Relaxed structures from a DFT study of P on Zr's site in ZrSiO4 (I41/amd)

They can include metastable forms and reference structures, such as a clean host or a free molecule. Learned potentials proposed many of the starting structures, and made any amorphous part.

A periodic cell (O168PSi42Zr41, charge -3), relaxed in r2SCAN:
252
Lattice="-13.2452 0 5.988 -6.6226 -13.2452 0 3.3113 3.3113 14.9701" pbc="T T T"
O -4.556 -8.413 0.567
Si -3.307 -4.967 0.763
O -6.503 -10.375 1.114
P -6.385 -8.591 1.08
O -6.626 -12.797 1.17
O -9.923 -12.821 1.8
O -3.286 -6.178 1.844
O -3.3 -3.739 1.825
Si -6.589 -11.582 2.235
Si -6.613 -4.947 2.239
Zr -3.316 -1.653 2.245
O -5.397 -1.633 2.677
O -1.218 -1.648 2.663
O -8.093 -8.235 2.99
O -12.043 -11.617 3.319
O -7.831 -11.546 3.275
O -7.846 -4.957 3.313
O -5.395 -4.95 3.331
O -4.875 -8.142 3.405
Si -6.519 -8.299 3.516
Zr -9.941 -11.568 3.724
Zr -9.942 -4.989 3.738
Si -6.623 -1.661 3.74
Zr -3.299 -4.979 3.759
O -10.07 -9.535 4.204
O -10.09 -7.016 4.221
O -9.944 -2.878 4.16
O -3.304 -2.868 4.167
O -3.301 -0.429 4.163
O -6.606 -9.504 4.747
O -13.252 -9.503 4.821
O -13.25 -7.063 4.824
O -6.659 -7.067 4.765
O -6.62 -2.881 4.81
O -6.631 -0.444 4.819
O -0.004 -0.412 4.799
Zr -13.241 -11.597 5.239
Zr -6.616 -11.531 5.211
Si -9.976 -8.28 5.218
Zr -13.25 -4.968 5.237
Zr -6.628 -5.034 5.205
Si -9.937 -1.666 5.236
Si -3.306 -1.648 5.235
O -8.712 -11.586 5.642
O -17.765 -11.616 5.665
O -15.331 -11.587 5.671
O -11.16 -11.625 5.67
O -8.726 -4.967 5.657
O -4.515 -4.998 5.658
O -11.173 -4.928 5.679
O -2.068 -4.875 5.702
O -15.368 -8.277 6.301
O -11.168 -8.288 6.339
O -8.738 -8.289 6.275
O -4.494 -8.261 6.268
O -11.156 -1.663 6.309
O -8.718 -1.667 6.308
O -4.527 -1.651 6.307
O -2.088 -1.65 6.312
Zr -6.619 -8.271 6.596
Si -16.549 -11.595 6.746
Si -9.926 -11.599 6.721
Zr -13.246 -8.28 6.73
Si -9.94 -4.963 6.731
Si -3.308 -4.955 6.743
Zr -6.622 -1.681 6.721
Zr -13.25 -1.64 6.725
O -6.62 -10.36 7.129
O -6.634 -6.204 7.136
O -13.236 -10.381 7.162
O -13.247 -6.18 7.167
O -6.627 -3.76 7.151
O -13.25 -3.735 7.155
O -6.619 0.421 7.158
O 0.005 0.444 7.153
O -16.515 -10.397 7.846
O -9.925 -10.382 7.796
O -9.939 -6.185 7.8
O -3.298 -6.18 7.807
O -9.928 -3.747 7.811
O -3.344 -3.737 7.817
O -9.922 0.419 7.804
O -3.293 0.43 7.798
Si -13.229 -11.605 8.229
Si -6.619 -11.574 8.211
Zr -9.91 -8.285 8.207
Zr -3.313 -8.281 8.208
Si -13.242 -4.951 8.229
Si -6.633 -4.986 8.212
Zr -9.934 -1.659 8.232
Zr -3.313 -1.659 8.242
Zr -16.457 -8.275 8.324
O -14.372 -8.286 8.63
O -7.842 -8.282 8.618
O -5.395 -8.288 8.617
O -7.844 -1.667 8.649
O -5.407 -1.659 8.65
O -11.974 -8.283 8.677
O -1.221 -1.665 8.664
O -12.025 -1.646 8.653
O -18.62 -11.576 9.294
O -14.435 -11.622 9.312
O -12.006 -11.597 9.297
O -12.018 -4.959 9.293
O -7.852 -4.982 9.29
O -5.415 -4.987 9.281
O -14.446 -4.922 9.315
O -1.215 1.66 9.287
O 1.22 1.669 9.287
Zr -16.519 -11.578 9.739
Si -13.191 -8.279 9.743
Si -6.618 -8.289 9.682
Zr -9.935 -4.976 9.728
Zr -3.331 -4.973 9.742
Si -6.626 -1.663 9.723
Si -0.003 -1.663 9.741
Si -13.245 -1.637 9.726
Zr -3.3 1.65 9.723
O -3.317 -7.079 10.147
O -9.923 -0.442 10.148
O -3.314 -0.436 10.137
O -16.261 -9.548 10.231
O -9.916 -9.51 10.15
O -9.923 -7.065 10.152
O -9.94 -2.879 10.155
O -3.319 -2.867 10.159
O -16.167 -6.979 10.252
O -13.221 -9.503 10.809
O -6.64 -9.508 10.764
O -13.215 -7.057 10.811
O -6.624 -7.075 10.769
O -13.232 -2.854 10.803
O -6.632 -2.887 10.785
O -6.63 -0.443 10.791
O 0.011 -0.431 10.794
Si -16.501 -8.259 11.198
Si -9.93 -8.289 11.219
Si -3.313 -8.312 11.2
Zr -13.252 -4.955 11.226
Zr -6.626 -4.98 11.22
Si -9.932 -1.656 11.225
Si -3.317 -1.644 11.236
Zr -6.61 1.642 11.231
Zr 0 1.655 11.215
O -17.756 -11.582 11.636
O -11.168 -4.97 11.63
O -4.56 -4.981 11.613
O -2.124 -4.982 11.602
O -4.522 1.638 11.648
O -2.088 1.635 11.647
O 2.09 1.656 11.639
O -15.31 -11.662 11.672
O -8.737 -4.972 11.651
O -4.552 -8.373 12.244
O -11.151 -8.297 12.29
O -8.712 -8.284 12.291
O -8.717 -1.665 12.299
O -11.158 -1.638 12.29
O -4.564 -1.604 12.264
O -2.074 -1.589 12.269
O -15.322 -8.291 12.36
Zr -13.252 -8.276 12.738
Zr -6.619 -8.274 12.697
Si -9.963 -4.974 12.721
Si -3.341 -4.983 12.724
Zr -6.611 -1.674 12.724
Zr -0.032 -1.664 12.75
Zr -13.245 -1.639 12.721
Si -9.924 1.637 12.718
Si -3.306 1.622 12.73
O -13.241 -10.375 13.15
O -6.63 -10.373 13.135
O -6.661 -6.193 13.115
O -6.656 -3.761 13.125
O -6.617 0.431 13.149
O 0.013 0.438 13.143
O -13.252 -6.177 13.151
O -13.228 -3.735 13.153
O -3.304 -6.352 13.541
O -3.306 -3.638 13.564
O -16.546 -10.386 13.78
O -9.931 -10.377 13.777
O -10.002 -6.206 13.773
O -10.009 -3.742 13.774
O -9.952 0.422 13.798
O -3.312 0.419 13.812
Zr -9.934 -8.285 14.212
Zr -3.312 -8.251 14.157
Si -13.258 -4.957 14.225
Si -6.702 -4.979 14.22
Zr -9.942 -1.672 14.221
Si -6.622 1.649 14.219
Si 0 1.657 14.214
Zr -3.317 -1.77 14.266
O -12.028 -8.274 14.647
O -7.846 -8.285 14.633
O -5.404 -8.268 14.631
O -12.035 -1.658 14.648
O -7.864 -1.655 14.647
O -5.431 -1.657 14.64
O -14.46 -8.276 14.669
O -1.203 -1.619 14.652
O -8.013 -4.967 15.179
O -14.486 -4.953 15.283
O -12.06 -4.97 15.316
O -7.846 1.649 15.285
O -5.409 1.664 15.295
O -1.214 1.662 15.289
O 1.221 1.657 15.285
O -5.593 -4.991 15.354
Si -13.239 -8.275 15.732
Si -6.624 -8.28 15.705
Zr -9.975 -4.974 15.732
Si -6.64 -1.653 15.718
Zr -9.935 1.649 15.704
Zr -3.312 1.641 15.706
O -16.558 -9.519 16.102
O -9.942 -9.501 16.134
O -9.962 -7.07 16.143
O -9.97 -2.872 16.143
O -3.257 -2.796 16.115
O -9.953 -0.438 16.146
O -3.323 -0.359 16.204
O -13.221 -9.503 16.791
O -13.246 -7.059 16.811
O -6.672 -7.088 16.8
O -13.254 -2.878 16.813
O -6.684 -2.846 16.809
O -6.631 -0.42 16.777
Si -9.948 -8.289 17.213
Zr -13.304 -4.969 17.248
Zr -6.587 -4.96 17.183
Si -9.958 -1.657 17.22
Zr -6.617 1.652 17.215
O -8.769 -4.971 17.614
O -8.717 1.654 17.633
O -4.538 1.676 17.649
O -11.22 -4.967 17.695
O -15.322 -8.383 18.239
O -11.164 -8.279 18.293
O -11.178 -1.671 18.294
O -8.741 -1.637 18.293
Zr -13.257 -8.285 18.724
Si -9.956 -4.97 18.714
Si -9.937 1.652 18.704
O -6.621 2.87 19.142
O -13.357 -6.2 19.193
O -13.391 -3.768 19.222
O -9.948 0.431 19.775
O -9.937 2.86 19.785
Si -13.361 -5 20.298
O -12.022 -1.666 20.645

A periodic cell (O168PSi42Zr41, charge -2, atomic moments summing to 0.6 μB), relaxed in r2SCAN:
252
Lattice="-13.2452 0 5.988 -6.6226 -13.2452 0 3.3113 3.3113 14.9701" pbc="T T T"
O -4.577 -8.441 0.418
Si -3.312 -4.974 0.756
O -6.456 -10.324 1.078
O -6.616 -12.761 1.171
O -9.908 -12.815 1.809
O -3.328 -6.195 1.829
O -3.305 -3.751 1.828
Si -6.579 -11.526 2.221
Si -6.616 -4.943 2.238
Zr -3.312 -1.653 2.244
O -5.388 -1.619 2.684
O -1.215 -1.641 2.664
O -7.945 -8.303 2.907
O -5.213 -8.289 2.997
O -12.025 -11.602 3.32
O -7.818 -11.492 3.272
O -7.838 -4.968 3.329
O -5.403 -4.956 3.339
Zr -9.926 -11.569 3.729
Zr -9.931 -4.985 3.741
Si -6.618 -1.643 3.742
Si -6.612 -8.267 3.777
Zr -3.321 -4.969 3.753
O -10.003 -9.522 4.204
O -9.992 -7.037 4.206
O -3.193 -7.037 4.219
O -9.935 -2.882 4.167
O -3.303 -2.868 4.168
O -3.291 -0.427 4.164
O -13.249 -9.495 4.818
O -13.248 -7.063 4.821
O -6.618 -2.863 4.814
O -6.623 -0.43 4.825
O -0.003 -0.411 4.802
O -6.618 -9.49 4.883
O -6.628 -7.044 4.872
Zr -13.234 -11.585 5.24
Zr -6.615 -11.554 5.237
Si -9.957 -8.279 5.24
Zr -13.248 -4.969 5.241
Zr -6.627 -4.972 5.236
Si -9.932 -1.665 5.238
Si -3.303 -1.646 5.237
O -17.754 -11.612 5.645
O -15.323 -11.588 5.667
O -11.151 -11.605 5.669
O -8.704 -11.591 5.652
O -11.164 -4.952 5.676
O -8.72 -4.959 5.671
O -4.527 -4.966 5.669
O -2.083 -4.94 5.677
O -15.386 -8.278 6.314
O -11.17 -8.277 6.332
O -8.732 -8.28 6.316
O -4.51 -8.278 6.313
O -11.152 -1.658 6.311
O -8.714 -1.66 6.312
O -2.085 -1.652 6.311
O -4.524 -1.648 6.308
Si -16.546 -11.594 6.735
Si -9.923 -11.592 6.728
Zr -13.262 -8.273 6.732
Zr -6.624 -8.27 6.732
Si -9.94 -4.964 6.739
Si -3.309 -4.963 6.74
Zr -6.617 -1.656 6.731
Zr -13.245 -1.634 6.738
O -13.242 -10.366 7.163
O -6.62 -10.374 7.177
O -13.25 -6.181 7.167
O -6.632 -6.181 7.174
O -13.249 -3.732 7.164
O -6.631 -3.74 7.159
O -6.618 0.438 7.164
O 0.007 0.436 7.159
O -16.532 -10.387 7.827
O -9.923 -10.375 7.804
O -9.939 -6.183 7.813
O -3.308 -6.185 7.808
O -9.937 -3.744 7.813
O -3.317 -3.742 7.809
O -9.929 0.429 7.805
O -3.295 0.435 7.801
Si -13.235 -11.588 8.233
Zr -9.935 -8.28 8.223
Zr -3.306 -8.283 8.231
Si -13.249 -4.955 8.231
Si -6.632 -4.958 8.233
Zr -9.93 -1.657 8.233
Zr -3.308 -1.655 8.24
Si 0.005 1.648 8.238
Zr -16.556 -8.285 8.308
O -14.442 -8.278 8.649
O -12.017 -8.278 8.665
O -7.845 -8.276 8.653
O -5.403 -8.286 8.654
O -7.843 -1.654 8.653
O -5.404 -1.653 8.652
O -1.214 -1.661 8.66
O -12.024 -1.636 8.655
O -14.449 -11.595 9.309
O -12.014 -11.585 9.302
O -18.625 -11.54 9.3
O -14.465 -4.954 9.308
O -12.029 -4.959 9.303
O -7.85 -4.958 9.307
O -5.409 -4.959 9.292
O -1.215 1.64 9.308
O 1.225 1.648 9.307
Zr -16.534 -11.586 9.735
Si -13.235 -8.279 9.734
Si -6.624 -8.285 9.724
Zr -9.934 -4.97 9.734
Zr -3.318 -4.969 9.731
Si -6.623 -1.654 9.727
Si 0.004 -1.661 9.735
Si -13.244 -1.635 9.727
Zr -3.302 1.65 9.731
O -3.31 -2.865 10.148
O -3.315 -0.433 10.135
O -16.43 -9.519 10.208
O -9.925 -9.504 10.151
O -9.932 -7.063 10.155
O -3.311 -7.082 10.15
O -9.939 -2.873 10.154
O -9.927 -0.436 10.151
O -13.24 -9.499 10.806
O -6.644 -9.511 10.788
O -13.242 -7.057 10.804
O -6.619 -7.066 10.794
O -13.241 -2.859 10.797
O -6.631 -2.874 10.794
O -6.632 -0.43 10.791
O 0.019 -0.436 10.798
Si -16.519 -8.277 11.248
Si -9.926 -8.285 11.223
Si -3.308 -8.316 11.205
Zr -13.249 -4.961 11.223
Zr -6.617 -4.967 11.23
Si -9.93 -1.653 11.227
Si -3.312 -1.645 11.228
Zr -6.611 1.649 11.231
Zr 0.003 1.65 11.23
O -17.766 -11.597 11.648
O -11.161 -4.969 11.639
O -4.545 -4.966 11.595
O -2.097 -4.974 11.58
O 2.099 1.655 11.649
O -15.323 -11.622 11.659
O -8.728 -4.967 11.653
O -4.523 1.643 11.652
O -2.088 1.639 11.653
O -4.547 -8.396 12.246
O -15.316 -8.278 12.34
O -11.148 -8.289 12.292
O -8.708 -8.282 12.295
O -8.714 -1.659 12.3
O -11.156 -1.642 12.291
O -4.555 -1.608 12.261
O -2.068 -1.592 12.261
Zr -13.233 -8.278 12.731
Zr -6.613 -8.273 12.713
Si -9.949 -4.972 12.724
Si -3.319 -4.981 12.686
Zr -6.608 -1.666 12.725
Zr -0.022 -1.662 12.737
Zr -13.243 -1.649 12.723
Si -9.926 1.641 12.722
Si -3.306 1.628 12.734
O -6.623 -10.372 13.147
O -13.236 -6.184 13.143
O -6.635 -6.19 13.128
O -6.625 -3.756 13.138
O -13.232 -3.743 13.141
O -6.626 0.436 13.145
O 0.02 0.437 13.147
O -13.238 -10.372 13.15
O -3.295 -6.377 13.471
O -3.284 -3.65 13.558
O -16.549 -10.381 13.784
O -9.928 -10.372 13.782
O -9.97 -6.201 13.782
O -9.979 -3.743 13.782
O -9.938 0.425 13.798
O -3.309 0.423 13.814
Zr -3.298 -8.278 14.145
Zr -9.922 -8.281 14.217
Si -13.24 -4.964 14.215
Si -6.654 -4.977 14.231
Zr -9.933 -1.67 14.223
Si -6.62 1.651 14.22
Si 0.007 1.655 14.22
Zr -3.313 -1.751 14.254
O -12.017 -8.278 14.64
O -7.83 -8.284 14.639
O -5.386 -8.262 14.639
O -12.026 -1.659 14.643
O -5.423 -1.643 14.634
O -1.199 -1.623 14.636
O -14.453 -8.283 14.655
O -7.855 -1.66 14.653
O -7.943 -4.96 15.222
O -14.468 -4.965 15.27
O -12.036 -4.969 15.301
O -7.842 1.65 15.289
O -5.404 1.659 15.293
O -1.208 1.66 15.296
O 1.229 1.656 15.291
O -5.52 -5.009 15.352
Si -13.231 -8.284 15.72
Si -6.608 -8.277 15.711
P -3.016 -5.261 15.718
Zr -9.937 -4.97 15.728
Si -6.627 -1.656 15.719
Zr -9.929 1.644 15.711
Zr -3.307 1.648 15.71
O -16.553 -9.519 16.1
O -9.928 -9.494 16.135
O -9.941 -7.063 16.143
O -9.953 -2.874 16.145
O -3.27 -2.765 16.086
O -9.941 -0.44 16.149
O -3.316 -0.344 16.217
O -13.213 -9.509 16.783
O -13.237 -7.066 16.792
O -6.654 -7.079 16.802
O -13.241 -2.88 16.799
O -6.645 -2.858 16.805
O -6.622 -0.429 16.785
Si -9.93 -8.282 17.213
Zr -13.272 -4.972 17.215
Zr -6.535 -4.966 17.184
Si -9.944 -1.66 17.222
Zr -6.611 1.648 17.214
O -8.719 -4.966 17.627
O -8.709 1.65 17.638
O -11.176 -4.965 17.667
O -4.533 1.689 17.652
O -15.311 -8.404 18.233
O -11.149 -8.279 18.289
O -11.163 -1.666 18.296
O -8.725 -1.65 18.293
Zr -13.242 -8.296 18.706
Si -9.927 -4.966 18.706
Si -9.928 1.645 18.71
O -13.295 -6.207 19.143
O -6.614 2.865 19.138
O -13.343 -3.767 19.182
O -9.935 0.428 19.784
O -9.927 2.853 19.794
Si -13.307 -5.006 20.232
O -12.019 -1.672 20.649

A periodic cell (O168PSi42Zr41, atomic moments summing to 0.8 μB), relaxed in r2SCAN:
252
Lattice="-13.2452 0 5.988 -6.6226 -13.2452 0 3.3113 3.3113 14.9701" pbc="T T T"
O -4.642 -8.139 0.31
Si -3.315 -4.971 0.744
O -6.642 -10.458 1.132
O -6.613 -12.877 1.221
O -9.946 -12.807 1.829
O -3.287 -6.178 1.825
O -3.324 -3.747 1.812
Si -6.623 -11.603 2.247
Si -6.632 -5.104 2.211
Zr -3.297 -1.66 2.246
O -5.405 -1.684 2.658
O -1.217 -1.682 2.683
O -7.933 -8.26 2.824
O -5.317 -8.26 2.854
O -12.017 -11.594 3.325
O -7.838 -11.617 3.34
O -7.843 -5.077 3.277
O -5.404 -5.104 3.259
Zr -9.933 -4.974 3.747
Zr -3.296 -4.99 3.729
Si -6.616 -1.687 3.744
Zr -9.918 -11.594 3.756
Si -6.629 -8.301 3.75
O -9.989 -9.509 4.21
O -10.001 -7.053 4.211
O -3.252 -7.049 4.198
O -9.921 -2.881 4.163
O -3.318 -2.888 4.16
O -3.312 -0.448 4.165
O -13.252 -9.503 4.821
O -13.257 -7.062 4.821
O -6.615 -2.919 4.793
O -6.617 -0.463 4.81
O 0.011 -0.452 4.823
O -6.641 -9.517 4.851
O -6.642 -7.085 4.864
Zr -13.242 -11.598 5.243
Zr -6.616 -11.59 5.243
Zr -6.616 -5.019 5.235
Si -9.925 -1.662 5.24
Si -3.308 -1.67 5.234
Si -9.97 -8.282 5.275
Zr -13.239 -4.97 5.25
O -4.524 -4.972 5.646
O -17.755 -11.618 5.661
O -15.327 -11.585 5.67
O -11.155 -11.605 5.675
O -8.715 -11.596 5.675
O -11.15 -4.953 5.674
O -8.709 -4.967 5.654
O -2.075 -4.957 5.667
O -15.41 -8.285 6.306
O -8.74 -8.281 6.334
O -4.521 -8.283 6.323
O -11.142 -1.668 6.314
O -8.703 -1.665 6.308
O -4.526 -1.666 6.309
O -2.087 -1.665 6.308
O -11.183 -8.282 6.35
Si -16.549 -11.59 6.745
Si -9.934 -11.591 6.744
Zr -6.629 -8.292 6.737
Si -9.923 -4.963 6.738
Si -3.304 -4.968 6.72
Zr -13.237 -1.664 6.738
Zr -6.618 -1.668 6.733
Zr -13.3 -8.286 6.753
O -13.251 -10.379 7.163
O -6.618 -10.378 7.18
O -13.252 -6.19 7.164
O -6.618 -6.19 7.168
O -13.241 -3.759 7.162
O -6.615 -3.753 7.154
O -6.619 0.425 7.161
O 0.008 0.426 7.172
O -16.572 -10.372 7.814
O -9.935 -10.374 7.821
O -9.926 -6.181 7.813
O -3.302 -6.182 7.803
O -9.914 -3.747 7.814
O -3.305 -3.75 7.798
O -9.92 0.432 7.813
O -3.306 0.433 7.814
Si -13.247 -11.599 8.234
Zr -16.657 -8.278 8.243
Zr -9.951 -8.275 8.246
Zr -3.309 -8.281 8.24
Si -13.238 -4.974 8.239
Si -6.614 -4.966 8.23
Zr -9.928 -1.651 8.236
Zr -3.302 -1.651 8.219
Si 0.006 1.646 8.243
O -14.486 -8.283 8.65
O -12.043 -8.277 8.673
O -7.845 -8.277 8.672
O -5.399 -8.274 8.671
O -12.013 -1.684 8.668
O -7.832 -1.657 8.656
O -5.391 -1.657 8.656
O -1.21 -1.657 8.655
O -18.649 -11.602 9.325
O -14.461 -11.599 9.312
O -12.025 -11.592 9.307
O -14.454 -4.961 9.313
O -12.015 -4.974 9.313
O -7.829 -4.964 9.309
O -5.391 -4.963 9.3
O -1.214 1.649 9.317
O 1.227 1.648 9.318
Zr -16.563 -11.579 9.736
Zr -9.933 -11.579 9.727
Si -13.275 -8.277 9.73
Si -6.622 -8.274 9.739
Zr -9.923 -4.964 9.73
Zr -3.287 -4.967 9.687
Si -13.235 -1.669 9.735
Si -6.612 -1.651 9.725
Si 0.01 -1.653 9.726
O -3.296 -2.876 10.139
O -16.512 -9.516 10.19
O -9.933 -9.492 10.17
O -9.929 -7.05 10.165
O -3.302 -7.046 10.161
O -9.915 -2.879 10.164
O -9.928 -0.437 10.16
O -3.303 -0.428 10.151
O -13.256 -9.494 10.812
O -6.613 -9.494 10.814
O -13.257 -7.06 10.811
O -6.619 -7.05 10.814
O -13.231 -2.885 10.813
O -6.611 -2.87 10.799
O -6.608 -0.435 10.804
O 0.004 -0.437 10.805
Zr -13.25 -11.579 11.225
Si -16.542 -8.282 11.239
Si -9.924 -8.267 11.238
Si -3.304 -8.266 11.244
Zr -13.23 -4.971 11.237
Zr -6.61 -4.964 11.21
Si -9.925 -1.655 11.23
Si -3.301 -1.655 11.203
Zr 0.008 1.661 11.231
O -4.511 -4.94 11.619
O -2.065 -4.949 11.631
O -17.768 -11.596 11.668
O -15.324 -11.601 11.67
O -11.124 -4.963 11.67
O -8.678 -4.97 11.662
O -4.529 1.671 11.656
O -2.088 1.671 11.656
O 2.096 1.661 11.662
O -15.33 -8.281 12.328
O -11.143 -8.264 12.313
O -8.701 -8.265 12.309
O -4.526 -8.253 12.31
O -11.136 -1.665 12.312
O -4.511 -1.654 12.293
O -2.093 -1.661 12.295
O -8.702 -1.65 12.302
Zr -13.243 -8.275 12.732
Zr -6.599 -8.278 12.74
Si -9.897 -4.96 12.733
Si -3.291 -5.036 12.65
Zr -13.234 -1.657 12.721
Zr 0.025 -1.658 12.714
Zr -6.626 -1.639 12.714
Si -9.925 1.654 12.736
Si -3.308 1.703 12.718
O -6.561 -3.726 13.135
O -13.233 -10.367 13.16
O -6.625 -10.373 13.153
O -13.213 -6.185 13.156
O -6.498 -6.167 13.178
O -13.213 -3.746 13.157
O -6.601 0.437 13.157
O -0.012 0.433 13.152
O -16.548 -10.374 13.814
O -9.927 -10.35 13.812
O -9.876 -6.172 13.817
O -3.339 -6.135 13.817
O -3.319 -3.782 13.801
O -9.867 -3.748 13.815
O -9.92 0.435 13.811
O -3.308 0.475 13.796
Zr -9.923 -8.264 14.228
Si -13.2 -4.965 14.228
Si -6.491 -4.926 14.212
Zr -9.921 -1.649 14.229
Zr -3.301 -1.537 14.159
Si -6.61 1.658 14.229
Si -0.002 1.653 14.226
Zr -3.304 -8.248 14.307
O -5.414 -8.313 14.646
O -7.819 -1.657 14.643
O -5.38 -1.663 14.64
O -1.237 -1.676 14.645
O -14.455 -8.27 14.658
O -12.012 -8.274 14.658
O -7.839 -8.256 14.66
O -12.009 -1.655 14.652
O -5.135 -4.768 15.213
O -14.427 -4.967 15.293
O -11.972 -4.965 15.296
O -7.651 -4.965 15.331
P -3.474 -4.556 15.258
O -5.385 1.648 15.298
O -1.23 1.649 15.292
O 1.215 1.648 15.3
O -7.829 1.654 15.303
Si -13.234 -8.275 15.728
Si -6.616 -8.271 15.733
Zr -9.865 -4.966 15.726
Si -6.604 -1.66 15.721
Zr -9.927 1.663 15.732
Zr -3.305 1.665 15.745
O -3.38 -3.036 16.013
O -9.903 -2.878 16.147
O -3.306 -0.559 16.118
O -9.918 -0.437 16.149
O -16.546 -9.49 16.16
O -9.929 -9.504 16.155
O -9.913 -7.058 16.151
O -13.238 -9.498 16.797
O -13.223 -7.054 16.799
O -6.575 -7.046 16.8
O -13.232 -2.873 16.785
O -6.602 -2.879 16.797
O -6.607 -0.439 16.79
Si -9.926 -8.278 17.226
Zr -13.203 -4.968 17.216
Si -9.918 -1.657 17.219
Zr -6.623 1.657 17.222
Zr -6.564 -4.967 17.306
O -11.132 -4.971 17.635
O -8.703 -4.97 17.642
O -4.518 1.627 17.63
O -8.71 1.659 17.649
O -11.148 -8.278 18.293
O -15.327 -8.24 18.298
O -11.143 -1.661 18.284
O -8.704 -1.657 18.296
Zr -13.248 -8.272 18.729
Si -9.923 -4.971 18.721
Si -9.93 1.668 18.727
O -13.298 -6.17 19.146
O -13.254 -3.738 19.114
O -6.609 2.866 19.134
O -9.933 0.432 19.783
O -9.928 2.88 19.803
Si -13.33 -4.939 20.217
O -12.035 -1.651 20.622

A periodic cell (O64PSi16Zr15, charge +1), relaxed in r2SCAN:
96
Lattice="6.6226 -6.6226 5.988 6.6226 6.6226 5.988 -6.6226 -6.6226 5.988" pbc="T T T"
O -1.216 -1.65 2.649
O 1.225 -1.649 2.659
Si 0.001 -1.649 3.72
Zr 3.321 1.658 3.745
O 3.497 -2.862 4.203
O 3.495 -0.435 4.203
O -0.004 -2.857 4.806
O -0.003 -0.439 4.804
Zr -0.001 -4.953 5.241
Si 3.63 -1.649 5.289
O -4.546 -4.953 5.653
O 4.543 -4.956 5.652
O -2.102 -4.944 5.665
O 2.101 -4.936 5.663
O 2.1 1.641 5.663
O 4.543 1.655 5.653
O 2.361 -1.649 6.33
O 4.962 -1.646 6.369
Si -3.333 -4.953 6.733
Si 3.33 -4.949 6.734
Zr -0.028 -1.646 6.691
Si 3.329 1.652 6.733
Zr 6.623 4.972 6.726
O 6.623 -5.951 7.125
O -0.001 -3.701 7.115
O 6.622 2.652 7.126
O 0.001 -6.145 7.157
O 6.609 -3.369 7.229
O 6.609 0.073 7.232
P 6.573 -1.648 7.285
O -3.327 -6.171 7.819
O 3.321 -6.169 7.816
O -3.37 -3.725 7.8
O 3.372 -3.72 7.8
O 3.371 0.423 7.801
O 3.323 2.871 7.816
Zr -3.273 -8.273 8.248
Zr 3.279 -8.272 8.244
Si 0.001 -4.911 8.207
Si 6.62 -4.763 8.226
Si 6.62 1.466 8.229
Zr 3.257 -1.649 8.269
O -1.207 -8.268 8.603
O 1.216 -8.27 8.602
O 7.739 -1.65 8.632
O -1.224 -1.648 8.622
O 1.194 -1.648 8.619
O 5.468 -1.649 8.648
O 5.405 -4.852 9.302
O 7.837 -4.85 9.301
O -1.235 -4.85 9.253
O 1.235 -4.847 9.255
O 5.403 1.554 9.303
O 7.838 1.555 9.302
Si 0.007 -8.271 9.712
Zr 3.302 -4.966 9.731
Si -0.015 -1.648 9.725
Zr 3.299 1.672 9.732
Zr 9.945 1.668 9.73
Si 6.615 -1.649 9.842
O 9.917 -2.858 10.147
O 9.913 -0.439 10.147
O 3.152 -9.485 10.182
O 3.153 -7.056 10.183
O 3.311 -2.857 10.155
O 3.312 -0.438 10.155
O 0.004 -9.607 10.578
O 0.008 -6.934 10.58
O -0.007 -2.857 10.813
O 6.618 -2.873 10.849
O -0.006 -0.44 10.815
O 6.619 -0.425 10.849
Zr -0.001 -11.536 11.137
Zr -0.001 -5.004 11.136
Zr 6.619 -4.968 11.232
Si 3.296 -1.648 11.243
Si 9.941 -1.648 11.235
Si 3.018 -8.271 11.27
O 2.077 -4.965 11.641
O 4.519 -4.977 11.651
O 4.294 -8.271 12.312
O 2.074 -1.648 12.307
O 4.523 -1.647 12.301
O 8.718 -1.649 12.299
O 11.166 -1.647 12.298
O 1.723 -8.27 12.362
Si 3.291 -4.966 12.722
Zr 6.622 -1.65 12.78
O 6.622 -6.217 13.101
O 6.622 -3.773 13.146
O 3.25 -6.195 13.787
O 3.297 -3.748 13.808
Zr 3.32 -8.27 14.236
Si 6.621 -5.008 14.194
O 5.388 -5.074 15.243
O 7.856 -5.073 15.242
